Crystal record: Ga6AlAs6Sb (R3m)

The starting structure is that of GaAs (F-43m), with 1/7 of the As replaced by Sb and 1/7 of the Ga replaced by Al in one ordered arrangement.

Structure relaxed by r2SCAN in the program VASP. Also run on that structure: the hybrid HSE06 (VASP). Relaxed separately: PBEsol (VASP) and the machine-learned potential PET-OMat-S+D3(BJ).

Computing times, on virtual CPUs of a shared AMD EPYC server
Method | k-points | One run
r2SCAN (VASP) | 7×7×7 | 3.7 min on 8 CPUs
PBEsol (VASP) | 7×7×7 | 4.1 min on 4 CPUs
HSE06 (VASP) | 4×4×4 | 36 min on 16 CPUs
PET-OMat-S+D3(BJ) | n/a | under 1 s on 1 CPU
One run is the wall time to compute the 14-atom cell from scratch, at fixed geometry with those k-points, plus any analysis of its bands, orbitals and charges, which differs between methods.

Spin-orbit coupling is left out of the properties listed below, though the crystal holds Sb.

Method | Band gap (eV) | Formation energy (eV/atom) | Volume per atom (Å³) | Bulk modulus (GPa)
r2SCAN | 0.10 | −0.429 | 23.61 | n/a
HSE06 | 0.53 | n/a | n/a | n/a
PBEsol | 0.00 | −0.285 | 23.54 | n/a
PET-OMat-S+D3(BJ) | n/a | −0.263 | 23.73 | 63

The r2SCAN gap is so narrow that the bands may be crossed or inverted.

At 0 K, PET-OMat-S+D3(BJ) finds no imaginary vibration in a supercell of 56 atoms.

The crystal is trigonal (R3m). Its primitive cell in extended XYZ format, in Å:
14
Lattice="0.3531 -3.4957 -2.0285 -0.3531 3.4957 -2.0285 22.9542 3.4958 2.0285" pbc="T T T"
Al 13.074 2.498 -2.028
Ga 22.77 3.477 -2.029
Ga 19.664 1.986 0
Ga 16.19 3.99 0
Ga 9.943 1.004 0
Ga 6.824 -0.488 -2.029
Ga 3.344 1.515 -2.029
As 20.34 3.232 -2.029
As 17.221 1.74 0
As 13.74 3.742 0
As 10.627 2.251 -2.029
As 7.5 0.758 0
As 4.378 -0.735 -2.029
Sb 0.713 1.249 -2.028

Al has 4 As at 2.46 to 2.47 Å.